Relaxed structures: SrCl2

In SrCl2, a fraction x of the Sr atoms was replaced by Ba. Every composition used one cell of 12 atoms with 4 of these sites, and the atoms and the lattice relaxed.

BaSr3Cl8 (Pm-3m), relaxed in PBE (SIESTA):
{"group": "Pm-3m", "cell": {"a": 7.158}, "sites": [["Ba", "1a", 0, 0, 0], ["Cl", "8g", 0.2549, 0.2549, 0.2549], ["Sr", "3c", 0, 0.5, 0.5]]}

BaSrCl4 (P4/mmm), relaxed in PBEsol (VASP):
{"group": "P4/mmm", "cell": {"a": 4.993, "c": 7.099}, "sites": [["Ba", "1a", 0, 0, 0], ["Cl", "4i", 0, 0.5, 0.2599], ["Sr", "1d", 0.5, 0.5, 0.5]]}

BaSrCl4 (P4/mmm), relaxed in PBE (Quantum ESPRESSO):
{"group": "P4/mmm", "cell": {"a": 5.095, "c": 7.248}, "sites": [["Ba", "1a", 0, 0, 0], ["Cl", "4i", 0, 0.5, 0.2606], ["Sr", "1d", 0.5, 0.5, 0.5]]}

Ba3SrCl8 (Pm-3m), relaxed in PBE (SIESTA):
{"group": "Pm-3m", "cell": {"a": 7.324}, "sites": [["Ba", "3d", 0, 0, 0.5], ["Cl", "8g", 0.255, 0.255, 0.255], ["Sr", "1b", 0.5, 0.5, 0.5]]}
